Orthorhombic Tm2CoNi2 from first principles

The starting structure is that of Nd2Co3 (Cmce), with Nd replaced by Tm, and the Co on one of its sites replaced by Ni.

Method
VASP relaxed the atoms and the lattice in PBE, with PBE PAW potentials (Co, Ni_pv, Tm_3), a 520 eV cutoff, Gaussian smearing of 0.1 eV and 6×6×4 k-points along the computed cell's own vectors. The spins are collinear and spin–orbit coupling is left out, so no moment has an orbital part. An atom's moment is the part within a sphere round it, so the atoms' moments needn't add up to the cell's. In a test, such moments on V to Ni lay typically 0.2 to 0.4 μB from measured ordered moments. In a test, a search of spin orders like the one below ended with antiparallel spins for three in four known antiferromagnets, and with parallel ones for seven in eight ferromagnets.

Computing times, on virtual CPUs of a shared Intel Xeon server
Method | k-points | Work | Runs | Total CPU time
PBE (VASP) | 6×6×4 | 1 cell of 10 atoms, relaxed | 7 | 9.3 h
A total includes any relaxation, mostly from another method's geometry, and further runs for band edges, spin states, other properties or references, whose cells and meshes can differ.

The 4f electrons of Tm are frozen in the core, as in Tm³⁺, so no computed moment includes theirs. By Hund's rules the free ion has 7 μB, from spin and orbit together, and a crystal's field can lower that. The PBE formation energy is against the pure elements, each relaxed by the same method, and has no fitted corrections. In a test on known compounds, such values lay typically 0.05 eV per atom from measured enthalpies, and over 0.18 in one case of ten. It doesn't show whether the crystal is stable against other compounds.

Structure
The crystal is orthorhombic (Cmce). Its 10-atom cell in extended XYZ format, in Å:
10
Lattice="2.5068 -4.5746 0 2.5068 4.5746 0 0 0 7.3356" pbc="T T T"
Co 2.507 0 3.668
Co 0 0 0
Ni 3.76 0.883 5.502
Ni 3.76 -0.883 1.834
Ni 1.253 -0.883 1.834
Ni 1.253 0.883 5.502
Tm 2.507 -1.442 6.63
Tm 2.507 1.442 0.705
Tm 2.507 -3.132 2.962
Tm 2.507 3.132 4.373

Spin moments in μB, without the 4f electrons of Tm, in the same order of atoms:
PBE: 0.63 0.63 0.09 0.09 0.09 0.09 −0.08 −0.08 −0.08 −0.08

Results
Net spin moment of the 10-atom cell, without the 4f electrons of Tm: PBE gives 1.21 μB
Formation energy: PBE gives −0.383 eV/atom
Volume: PBE gives 16.82 Å³ per atom

In PBE the state given has parallel spins, and no gap or one of under 0.1 eV. Its spins started with sizes of 2.5 μB on Co and 1.5 μB on Ni. The crystal was first relaxed from a start with parallel spins, and two other patterns of signs were then tried at that geometry. The first state is the one given. The nearest other had antiparallel spins that cancel, and lay 5 meV per atom of Co above it. So small a difference leaves the true order open. The relaxation kept the symmetry of the atoms and their starting spins. Any distortions of under 0.02 Å were then averaged out.